Relaxed structures: Pd3Sn

The amount of Au in Pd3Sn was varied, by putting it in place of one Sn atom in cells of 64, 32 and 16 atoms. In each cell the atoms and the lattice relaxed.

Au substituting for Sn in Pd3Sn (Pm-3m), 6.25% Au, relaxed in r2SCAN (our DFT code) (doubtful: the k-mesh, or the interpolation on it, may be too coarse):
{"group": "Fm-3m", "cell": {"a": 15.999}, "sites": [["Au", "4a", 0, 0, 0], ["Pd", "48h", 0, 0.1256, 0.1256], ["Pd", "48i", 0, 0.125, 0.375], ["Pd", "96k", 0.1251, 0.1251, 0.2502], ["Sn", "4b", 0, 0, 0.5], ["Sn", "8c", 0.25, 0.25, 0.25], ["Sn", "24d", 0, 0.25, 0.25], ["Sn", "24e", 0, 0, 0.2489]]}

Au substituting for Sn in Pd3Sn (Pm-3m), 6.25% Au, relaxed in PBEsol (our DFT code) (doubtful: the k-mesh, or the interpolation on it, may be too coarse):
{"group": "Fm-3m", "cell": {"a": 15.887}, "sites": [["Au", "4a", 0, 0, 0], ["Pd", "48h", 0, 0.1253, 0.1253], ["Pd", "48i", 0, 0.125, 0.375], ["Pd", "96k", 0.1251, 0.1251, 0.2502], ["Sn", "4b", 0, 0, 0.5], ["Sn", "8c", 0.25, 0.25, 0.25], ["Sn", "24d", 0, 0.25, 0.25], ["Sn", "24e", 0, 0, 0.2491]]}

Au substituting for Sn in Pd3Sn (Pm-3m), 6.25% Au, relaxed in r2SCAN+rVV10 (our DFT code) (doubtful: the k-mesh, or the interpolation on it, may be too coarse):
{"group": "Fm-3m", "cell": {"a": 15.926}, "sites": [["Au", "4a", 0, 0, 0], ["Pd", "48h", 0, 0.1255, 0.1255], ["Pd", "48i", 0, 0.125, 0.375], ["Pd", "96k", 0.1251, 0.1251, 0.2502], ["Sn", "4b", 0, 0, 0.5], ["Sn", "8c", 0.25, 0.25, 0.25], ["Sn", "24d", 0, 0.25, 0.25], ["Sn", "24e", 0, 0, 0.249]]}

Au substituting for Sn in Pd3Sn (Pm-3m), 12.5% Au, spin-polarized, relaxed in r2SCAN (our DFT code):
{"group": "Pm-3m", "cell": {"a": 7.995}, "sites": [["Au", "1a", 0, 0, 0], ["Pd", "12i", 0, 0.2516, 0.2516], ["Pd", "12j", 0.2505, 0.2505, 0.5], ["Sn", "1b", 0.5, 0.5, 0.5], ["Sn", "3c", 0, 0.5, 0.5], ["Sn", "3d", 0, 0, 0.5]]}

Au substituting for Sn in Pd3Sn (Pm-3m), 12.5% Au, spin-polarized, relaxed in PBEsol (our DFT code):
{"group": "Pm-3m", "cell": {"a": 7.937}, "sites": [["Au", "1a", 0, 0, 0], ["Pd", "12i", 0, 0.2509, 0.2509], ["Pd", "12j", 0.2503, 0.2503, 0.5], ["Sn", "1b", 0.5, 0.5, 0.5], ["Sn", "3c", 0, 0.5, 0.5], ["Sn", "3d", 0, 0, 0.5]]}

Au substituting for Sn in Pd3Sn (Pm-3m), 12.5% Au, spin-polarized, relaxed in r2SCAN+rVV10 (our DFT code):
{"group": "Pm-3m", "cell": {"a": 7.958}, "sites": [["Au", "1a", 0, 0, 0], ["Pd", "12i", 0, 0.2514, 0.2514], ["Pd", "12j", 0.2505, 0.2505, 0.5], ["Sn", "1b", 0.5, 0.5, 0.5], ["Sn", "3c", 0, 0.5, 0.5], ["Sn", "3d", 0, 0, 0.5]]}

Au substituting for Sn in Pd3Sn (Pm-3m), 12.5% Au, spin-polarized, relaxed in HSE06 (our DFT code):
{"group": "Pm-3m", "cell": {"a": 7.984}, "sites": [["Au", "1a", 0, 0, 0], ["Pd", "12i", 0, 0.2522, 0.2522], ["Pd", "12j", 0.2508, 0.2508, 0.5], ["Sn", "1b", 0.5, 0.5, 0.5], ["Sn", "3c", 0, 0.5, 0.5], ["Sn", "3d", 0, 0, 0.5]]}

Au substituting for Sn in Pd3Sn (Pm-3m), 25% Au, relaxed in r2SCAN (our DFT code):
{"group": "Im-3m", "cell": {"a": 7.983}, "sites": [["Au", "2a", 0, 0, 0], ["Pd", "24h", 0, 0.2512, 0.2512], ["Sn", "6b", 0, 0, 0.5]]}

Au substituting for Sn in Pd3Sn (Pm-3m), 25% Au, relaxed in PBEsol (our DFT code):
{"group": "Im-3m", "cell": {"a": 7.924}, "sites": [["Au", "2a", 0, 0, 0], ["Pd", "24h", 0, 0.2508, 0.2508], ["Sn", "6b", 0, 0, 0.5]]}

Au substituting for Sn in Pd3Sn (Pm-3m), 25% Au, relaxed in LDA (Quantum ESPRESSO):
{"group": "Im-3m", "cell": {"a": 7.859}, "sites": [["Au", "2a", 0, 0, 0], ["Pd", "24h", 0, 0.2506, 0.2506], ["Sn", "6b", 0, 0, 0.5]]}

Au substituting for Sn in Pd3Sn (Pm-3m), 25% Au, relaxed in vdW-DF3-opt1 (Quantum ESPRESSO):
{"group": "Im-3m", "cell": {"a": 7.966}, "sites": [["Au", "2a", 0, 0, 0], ["Pd", "24h", 0, 0.2508, 0.2508], ["Sn", "6b", 0, 0, 0.5]]}

Au substituting for Sn in Pd3Sn (Pm-3m), 25% Au, relaxed in r2SCAN+rVV10 (our DFT code):
{"group": "Im-3m", "cell": {"a": 7.946}, "sites": [["Au", "2a", 0, 0, 0], ["Pd", "24h", 0, 0.2511, 0.2511], ["Sn", "6b", 0, 0, 0.5]]}

Au substituting for Sn in Pd3Sn (Pm-3m), 25% Au, relaxed in HSE06 (our DFT code):
{"group": "Im-3m", "cell": {"a": 7.976}, "sites": [["Au", "2a", 0, 0, 0], ["Pd", "24h", 0, 0.2517, 0.2517], ["Sn", "6b", 0, 0, 0.5]]}
